Magnetic moments of TbGdOs2Sn4 (Immm)

The starting structure is that of TbPtGe2 (Immm), with the Tb on one of its sites replaced by Gd, Ge replaced by Sn, and Pt replaced by Os.

VASP relaxed the atoms and the lattice in PBE+U, with PBE PAW potentials (Sn_d, Gd, Tb_3, Os), a 520 eV cutoff, Gaussian smearing of 0.1 eV, U = 6 eV on Gd f and 6×6×6 k-points along the computed cell's own vectors. The spins are collinear and spin–orbit coupling is left out, so no moment has an orbital part. An atom's moment is the part within a sphere round it, so the atoms' moments needn't add up to the cell's. In a test, a search of spin orders like the one below ended with antiparallel spins for three in four known antiferromagnets, and with parallel ones for seven in eight ferromagnets.

Computing times, on virtual CPUs of a shared server
Method | k-points | Work | Runs | Total CPU time
PBE+U (VASP) | 6×6×6 | 1 cell of 16 atoms, relaxed | 5 | 17 h
A total includes any relaxation, mostly from another method's geometry, and further runs for band edges, spin states, other properties or references, whose cells and meshes can differ.

The 4f electrons of Tb are frozen in the core, as in Tb³⁺, so no computed moment includes theirs. By Hund's rules the free ion has 9 μB, from spin and orbit together, and a crystal's field can lower that. The PBE+U formation energy is against the pure elements, each relaxed by the same method, and has no fitted corrections. In a test on known compounds, such values lay typically 0.05 eV per atom from measured enthalpies, and over 0.18 in one case of ten. It doesn't show whether the crystal is stable against other compounds.

The crystal is orthorhombic (Immm). Its 16-atom cell in extended XYZ format, in Å:
16
Lattice="-4.5173 0 0 0 9.7989 0 2.2586 -4.8995 -8.5601" pbc="T T T"
Sn 0 3.302 -5.103
Sn -2.259 1.597 -3.457
Sn -2.259 -1.597 -3.457
Sn 0 6.497 -5.103
Sn -2.259 0 -7.17
Sn 0 0 -1.446
Sn -2.259 4.899 -7.115
Sn 0 4.899 -1.39
Gd 0 0 -4.991
Gd -2.259 4.899 -3.569
Tb -2.259 2.562 0
Tb -2.259 7.237 0
Os 0 7.327 -2.413
Os -2.259 -2.427 -6.147
Os -2.259 2.427 -6.147
Os 0 2.472 -2.413

Spin moments in μB, without the 4f electrons of Tb, in the same order of atoms:
PBE+U: 0.01 −0.01 −0.01 0.01 0.00 0.00 0.00 0.00 6.92 −6.92 0.00 0.00 −0.01 0.01 0.01 −0.01

Net spin moment of the 16-atom cell, without the 4f electrons of Tb: PBE+U gives 0.00 μB
Formation energy: PBE+U gives −0.257 eV/atom
Volume: PBE+U gives 23.68 Å³ per atom

In PBE+U the state given has antiparallel spins that cancel, and no gap or one of under 0.1 eV. Its spins started with sizes of 7 μB on Gd. The crystal was first relaxed from a start with parallel spins, and one other pattern of signs was then tried at that geometry. That lay 3 meV per atom of Gd below the first state, so it was relaxed in its turn and is the one given. The first had parallel spins, with a net moment of 14.19 μB for this cell. So small a difference leaves the true order open. The relaxation kept the symmetry of the atoms and their starting spins. Any distortions of under 0.02 Å were then averaged out.